Mo4Te7Se (Cm)

This crystal was built from WSe2 (P63/mmc) by replacing 87.5% of the Se by Te in an ordered pattern, then replacing W by Mo.

How was it computed?
VASP relaxed the cell in r2SCAN+rVV10, with PBE PAW potentials (Se, Mo_sv, Te), a 450 eV cutoff, Gaussian smearing of 0.1 eV. That geometry also served for TPSS (VASP) and LDA (GPAW). A copy was also relaxed with rev-vdW-DF2 (VASP).

Computing times, on virtual CPUs of a shared Intel Xeon server
Method | k-points | One run
r2SCAN+rVV10 (VASP) | 9×5×9 | not given
rev-vdW-DF2 (VASP) | 9×5×9 | not given
LDA (GPAW) | 9×5×9 | 12 min on 8 CPUs
TPSS (VASP) | 9×5×9 | not given
One run is the wall time to compute the 12-atom cell from scratch, at fixed geometry with those k-points, plus any analysis of its bands, orbitals and charges, which differs between methods.

Spin-orbit coupling is left out of the properties listed below, though the crystal holds Te.

Where are the atoms?
The crystal is monoclinic (Cm). Its primitive cell in extended XYZ format, in Å:
12
Lattice="-3.5152 0 0 0 6.0862 -0.0026 1.7576 -3.0367 -14.1135" pbc="T T T"
Te -1.758 5.076 -1.81
Te 0 2.019 -1.748
Te 0 4.061 -8.76
Te -1.758 1.031 -8.751
Te -1.758 -1.014 -5.388
Te 0 -2.019 -12.366
Te -1.758 1.022 -12.375
Se 0 2.023 -5.182
Mo 0 4.015 -3.594
Mo -1.758 1.051 -3.594
Mo -1.758 -1.002 -10.559
Mo 0 2.034 -10.568

What does the calculation predict?
Method | Band gap (eV) | Formation energy (eV/atom) | Volume per atom (Å³) | Harmonic-mean hole mass (m_e)
r2SCAN+rVV10 | 0.81 | −0.350 | 25.16 | 1.58
rev-vdW-DF2 | 0.65 | −0.302 | 24.77 | 2.01
TPSS | 0.70 | n/a | n/a | 1.78
LDA | 0.68 | n/a | n/a | n/a

In r2SCAN+rVV10 the gap is indirect; the valence edge is mainly Mo d; the conduction edge is mainly Mo d.